Relaxed structures: InScGe2O7

The Sc and In atoms of InScGe2O7 were arranged in different patterns on the sites that they share. All patterns used one cell of 22 atoms with 4 of these sites, and the atoms and the lattice relaxed.

InScGe2O7 (C2), C2 order with 100% unlike pairs, relaxed in r2SCAN (VASP):
{"group": "C2", "cell": {"a": 6.664, "b": 8.774, "c": 4.935, "beta": 102.71}, "sites": [["Ge", "4c", 0.2331, 0.2945, 0.4062], ["In", "2a", 0, 0.9913, 0], ["O", "2b", 0, 0.2658, 0.5], ["O", "4c", 0.0902, 0.7964, 0.2716], ["O", "4c", 0.2278, 0.4614, 0.2099], ["O", "4c", 0.2476, 0.1304, 0.2047], ["Sc", "2a", 0, 0.6072, 0]]}

InScGe2O7 (C2), C2 order with 100% unlike pairs, relaxed in PBEsol (Quantum ESPRESSO):
{"group": "C2", "cell": {"a": 6.618, "b": 8.759, "c": 4.93, "beta": 102.57}, "sites": [["Ge", "4c", 0.2349, 0.2949, 0.4053], ["In", "2a", 0, 0.9922, 0], ["O", "2b", 0, 0.2613, 0.5], ["O", "4c", 0.0868, 0.7969, 0.2708], ["O", "4c", 0.2266, 0.4631, 0.2089], ["O", "4c", 0.2489, 0.1295, 0.2038], ["Sc", "2a", 0, 0.6076, 0]]}

InScGe2O7 (C2), C2 order with 100% unlike pairs, relaxed in HSE06 (VASP):
{"group": "C2", "cell": {"a": 6.64, "b": 8.779, "c": 4.932, "beta": 102.84}, "sites": [["Ge", "4c", 0.2328, 0.2943, 0.4047], ["In", "2a", 0, 0.9893, 0], ["O", "2b", 0, 0.2716, 0.5], ["O", "4c", 0.0904, 0.7953, 0.2734], ["O", "4c", 0.2281, 0.4602, 0.2084], ["O", "4c", 0.2454, 0.1311, 0.2032], ["Sc", "2a", 0, 0.6071, 0]]}

InScGe2O7 (C2/m), C2 order with 67% unlike pairs, relaxed in PBEsol (Quantum ESPRESSO):
{"group": "C2/m", "cell": {"a": 10.611, "b": 8.737, "c": 6.61, "beta": 115.05}, "sites": [["Ge", "4i", 0.1982, 0.5, 0.9578], ["Ge", "4i", 0.2083, 0, 0.4797], ["In", "4g", 0, 0.1939, 0], ["O", "4i", 0.1326, 0, 0.0285], ["O", "4i", 0.1378, 0.5, 0.5647], ["O", "4i", 0.2088, 0.5, 0.23], ["O", "8j", 0.1034, 0.3291, 0.8544], ["O", "8j", 0.106, 0.1654, 0.3783], ["Sc", "4h", 0, 0.3093, 0.5]]}

InScGe2O7 (C2/m), C2 order with 67% unlike pairs, relaxed in HSE06 (VASP):
{"group": "C2/m", "cell": {"a": 10.593, "b": 8.772, "c": 6.638, "beta": 114.86}, "sites": [["Ge", "4i", 0.1996, 0.5, 0.9641], ["Ge", "4i", 0.2051, 0, 0.4747], ["In", "4g", 0, 0.1926, 0], ["O", "4i", 0.1361, 0, 0.0383], ["O", "4i", 0.137, 0.5, 0.5534], ["O", "4i", 0.2288, 0.5, 0.2396], ["O", "8j", 0.1025, 0.334, 0.8577], ["O", "8j", 0.1041, 0.164, 0.3745], ["Sc", "4h", 0, 0.3108, 0.5]]}

InScGe2O7 (C2), C2 order with 33% unlike pairs, relaxed in r2SCAN (VASP):
{"group": "C2", "cell": {"a": 10.661, "b": 8.793, "c": 6.613, "beta": 115.05}, "sites": [["Ge", "4c", 0.1998, 0.2923, 0.9591], ["Ge", "4c", 0.2063, 0.7947, 0.4749], ["In", "2a", 0, 0.6018, 0], ["In", "2b", 0, 0.486, 0.5], ["O", "4c", 0.0997, 0.1263, 0.8605], ["O", "4c", 0.1031, 0.957, 0.3687], ["O", "4c", 0.107, 0.4635, 0.8627], ["O", "4c", 0.1092, 0.6283, 0.3704], ["O", "4c", 0.133, 0.7976, 0.0317], ["O", "4c", 0.1391, 0.2893, 0.5615], ["O", "4c", 0.2256, 0.2946, 0.2376], ["Sc", "2a", 0, 0.9849, 0], ["Sc", "2b", 0, 0.1002, 0.5]]}

InScGe2O7 (C2), C2 order with 33% unlike pairs, relaxed in PBEsol (Quantum ESPRESSO):
{"group": "C2", "cell": {"a": 10.652, "b": 8.792, "c": 6.533, "beta": 114.92}, "sites": [["Ge", "4c", 0.1974, 0.2922, 0.9502], ["Ge", "4c", 0.2081, 0.7946, 0.4792], ["In", "2a", 0, 0.6028, 0], ["In", "2b", 0, 0.4868, 0.5], ["O", "4c", 0.098, 0.1236, 0.8579], ["O", "4c", 0.1038, 0.9567, 0.3715], ["O", "4c", 0.1076, 0.4676, 0.8609], ["O", "4c", 0.1113, 0.6276, 0.373], ["O", "4c", 0.1308, 0.7984, 0.0243], ["O", "4c", 0.1408, 0.2887, 0.5728], ["O", "4c", 0.2109, 0.2946, 0.2293], ["Sc", "2a", 0, 0.9844, 0], ["Sc", "2b", 0, 0.0979, 0.5]]}
